Relaxed structures: CoPd

In CoPd, every Pd atom was replaced by Cu, Ag or Pt. Each began in the structure of CoPd, and the atoms and the lattice relaxed within its symmetry.

CoCu (Pm-3m), held on the lattice of CoPd, spin-polarized, relaxed in PBEsol (VASP):
{"group": "Pm-3m", "cell": {"a": 2.951}, "sites": [["Co", "1a", 0, 0, 0], ["Cu", "1b", 0.5, 0.5, 0.5]]}
